Relaxed structures: TaNb2N3

One point defect at a time was put into TaNb2N3: N vacancy (next to 2 Nb and 4 Ta); Ta vacancy. The perfect cell has 30 atoms. Its lattice was held, and the atoms relaxed.

A neutral N vacancy (next to 2 Nb and 4 Ta) in TaNb2N3 (Amm2), 30-atom cell, relaxed in PBEsol (VASP):
29
Lattice="5.7245 2.9316 0 2.8623 -5.8633 0 -2.8623 -1.4658 -7.6148" pbc="T T T"
Ta 1.422 -5.867 -6.777
Ta -1.431 -2.932 -6.769
Ta 1.415 -2.926 -6.776
Ta 4.303 -2.928 -6.777
Ta 1.447 -0.005 -6.776
N -0.007 -4.392 -5.94
N 0.002 -1.451 -5.945
N 2.86 -1.481 -5.945
N 2.869 1.46 -5.94
Nb 1.422 -4.398 -4.217
Nb 4.303 -4.397 -4.217
Nb 1.431 -1.466 -4.232
Nb 4.296 -1.476 -4.228
Nb 4.291 1.476 -4.228
N 2.863 -5.861 -3.391
N -0.007 -2.927 -3.379
N 2.862 -2.934 -3.391
N 5.725 -2.932 -3.376
N 2.869 -0.005 -3.379
Nb 1.427 -2.931 -1.697
Nb 4.293 -2.932 -1.684
Nb 7.156 -2.931 -1.684
Nb 1.435 0 -1.697
Nb 4.293 0 -1.694
N 2.862 -4.397 -0.832
N 5.727 -4.393 -0.822
N 2.858 -1.466 -0.835
N 5.722 -1.471 -0.822
N 5.729 1.466 -0.835

A neutral Ta vacancy in TaNb2N3 (Amm2), 30-atom cell, relaxed in PBEsol (VASP):
29
Lattice="5.7245 2.9316 0 2.8623 -5.8633 0 -2.8623 -1.4658 -7.6148" pbc="T T T"
Ta 4.432 -2.919 -6.765
Ta 1.292 -0.012 -6.765
Ta 1.458 -2.975 -6.734
Ta -1.458 -2.889 -6.734
N 2.862 -1.466 -5.957
N -0.057 -4.301 -5.898
N 2.95 -4.283 -5.893
N 0.057 -1.562 -5.898
N 2.775 1.351 -5.893
Nb 1.436 -4.393 -4.277
Nb 4.289 1.462 -4.277
Nb 4.293 -4.397 -4.221
Nb 1.434 -1.485 -4.225
Nb 4.29 -1.446 -4.225
N 0 -2.932 -3.373
N 2.86 -2.928 -3.371
N 5.724 -2.921 -3.398
N 0.001 -0.01 -3.398
N 2.864 -0.003 -3.371
Nb 4.296 -2.974 -1.671
Nb 1.428 -2.927 -1.695
Nb 7.156 -2.932 -1.732
Nb 1.429 0.043 -1.671
Nb 4.296 -0.005 -1.695
N 2.809 -4.397 -0.947
N 2.916 1.466 -0.947
N 2.862 -1.466 -0.801
N 5.744 -1.479 -0.81
N 5.705 1.479 -0.81
